Relaxed structures: Ga2AlB2P5

The amount of S in Ga2AlB2P5 was varied, by putting it in place of one P atom (site 5 of 5) in cells of 30, 20 and 10 atoms. In each cell the atoms and the lattice relaxed.

Ga2AlB2P5 (Cm), relaxed in r2SCAN:
{"group": "Cm", "cell": {"a": 12.001, "b": 3.564, "c": 8.82, "beta": 118.95}, "sites": [["Al", "2a", 0.0997, 0.5, 0.4116], ["B", "2a", 0.2085, 0, 0.8219], ["B", "2a", 0.2973, 0.5, 0.1853], ["Ga", "2a", 0.0016, 0, 0.9998], ["Ga", "2a", 0.401, 0, 0.5892], ["P", "2a", 0.1233, 0.5, 0.6941], ["P", "2a", 0.2146, 0, 0.0521], ["P", "2a", 0.2947, 0.5, 0.4088], ["P", "2a", 0.38, 0, 0.839], ["P", "2a", 0.4794, 0.5, 0.2482]]}

S substituting for P (site 5 of 5) in Ga2AlB2P5 (Cm), 6.67% S, relaxed in r2SCAN:
30
Lattice="5.9651 -5.4719 -0.0376 5.9721 5.4802 0.0661 -4.3225 0.0708 7.6554" pbc="T T T"
Ga 5.989 -5.428 -0.033
Ga 5.973 -1.777 0.035
P 6.719 -3.628 1.191
P 6.714 0.051 1.268
P 6.67 3.669 1.275
B 2.693 -1.792 1.363
B 8.694 0.149 1.437
B 2.722 1.823 1.355
P 3.164 0.025 2.345
P 3.195 3.717 2.323
P 3.158 -3.568 2.367
Ga 5.395 -3.646 3.106
Ga 5.362 0.03 3.204
Ga 5.38 3.696 3.218
Al 2.2 -3.584 4.512
P 5.874 -1.846 4.484
P -0.084 0.021 4.54
Al 2.282 0.054 4.54
Al 2.256 3.692 4.507
P 5.83 1.867 4.586
P -3.027 0.03 5.715
P 2.959 -1.795 5.76
P 2.973 1.901 5.793
B 4.772 -2.323 5.965
B -1.11 -0.01 6.252
B 4.873 2.031 6.328
P -0.705 1.755 7.235
P -0.688 -1.723 7.26
S 5.296 0.357 7.349
Ga 1.611 1.915 7.684

S substituting for P (site 5 of 5) in Ga2AlB2P5 (Cm), 6.67% S, relaxed in PBEsol:
30
Lattice="5.9438 -5.4383 -0.0314 5.9527 5.4486 0.0624 -4.3061 0.063 7.6276" pbc="T T T"
Ga 5.959 -5.397 -0.031
Ga 5.94 -1.763 0.043
P 6.7 -3.605 1.199
P 6.7 0.051 1.273
P 6.655 3.648 1.277
B 2.687 -1.779 1.359
B 8.673 0.141 1.419
B 2.717 1.816 1.351
P 3.147 -3.549 2.341
P 3.151 0.024 2.316
P 3.185 3.688 2.284
Ga 5.372 -3.627 3.108
Ga 5.339 0.03 3.197
Ga 5.357 3.671 3.212
Al 2.194 -3.563 4.487
P 5.859 -1.83 4.485
P -0.086 0.018 4.541
Al 2.277 0.055 4.51
Al 2.261 3.668 4.471
P 5.805 1.851 4.586
P 2.953 -1.78 5.749
P -3.003 0.027 5.694
P 2.974 1.887 5.775
B 4.76 -2.301 5.963
B -1.103 -0.016 6.24
B 4.86 2.007 6.319
P -0.692 -1.72 7.236
P -0.704 1.731 7.214
S 5.266 0.33 7.307
Ga 1.603 1.897 7.657

S substituting for P (site 5 of 5) in Ga2AlB2P5 (Cm), 10% S, relaxed in r2SCAN:
20
Lattice="-5.9648 1.8728 -0.0351 -0.0295 7.3895 -0.1011 -1.6302 -1.7291 -7.6232" pbc="T T T"
Ga -1.676 1.909 -7.662
Ga -7.553 7.444 -7.707
P -6.839 5.605 -6.519
P -6.903 1.952 -6.434
B -4.915 1.96 -6.322
B -4.872 5.524 -6.309
P -4.419 0.032 -5.362
P -4.45 3.746 -5.329
Ga -2.222 3.798 -4.573
Ga -2.243 0.064 -4.445
Al -5.35 7.415 -3.269
P -1.79 1.985 -3.196
Al -5.407 3.777 -3.177
P -1.744 5.613 -3.171
P -4.712 1.924 -1.975
P -4.643 5.6 -1.966
B -2.901 2.423 -1.717
B -2.734 5.523 -1.429
P -2.374 3.779 -0.47
S -2.304 7.178 -0.418

S substituting for P (site 5 of 5) in Ga2AlB2P5 (Cm), 10% S, relaxed in PBEsol:
20
Lattice="-5.9444 1.8616 -0.032 -0.0299 7.344 -0.0889 -1.6245 -1.7306 -7.5924" pbc="T T T"
Ga -7.544 7.394 -7.662
Ga -1.674 1.885 -7.623
P -6.813 5.562 -6.474
P -6.87 1.931 -6.392
B -4.891 1.929 -6.282
B -4.852 5.491 -6.29
P -4.406 0.032 -5.368
P -4.438 3.719 -5.328
Ga -2.223 3.77 -4.54
Ga -2.243 0.054 -4.42
Al -5.329 7.357 -3.263
P -1.783 1.962 -3.165
Al -5.381 3.75 -3.172
P -1.741 5.571 -3.131
P -4.691 1.899 -1.963
P -4.616 5.559 -1.944
B -2.88 2.374 -1.669
B -2.721 5.493 -1.401
P -2.368 3.757 -0.45
S -2.315 7.162 -0.43

S substituting for P (site 5 of 5) in Ga2AlB2P5 (Cm), 20% S, relaxed in r2SCAN:
10
Lattice="-0.0135 -3.7986 -0.0629 -5.9058 1.8779 0.0788 -1.5476 1.7671 -7.4364" pbc="T T T"
Ga -7.401 -0.088 -7.384
P -6.744 1.795 -6.191
B -4.761 1.842 -6.045
P -4.348 -0.063 -5.231
Ga -2.175 -0.1 -4.335
P -1.697 -2.029 -3.064
Al -5.252 -0.063 -3.053
P -4.595 -1.982 -1.895
B -2.727 -2.216 -1.414
S -2.302 0.084 -0.35

S substituting for P (site 5 of 5) in Ga2AlB2P5 (Cm), 20% S, relaxed in PBEsol:
10
Lattice="-0.0103 -3.7637 -0.0347 -5.881 1.8651 0.0776 -1.5254 1.8061 -7.3637" pbc="T T T"
Ga -7.382 -0.057 -7.297
P -6.705 1.814 -6.113
B -4.726 1.839 -6.011
P -4.312 -0.048 -5.21
Ga -2.162 -0.059 -4.258
P -1.677 -1.958 -2.973
Al -5.209 -0.037 -3.03
P -4.547 -1.932 -1.846
B -2.686 -2.082 -1.294
S -2.318 0.041 -0.386
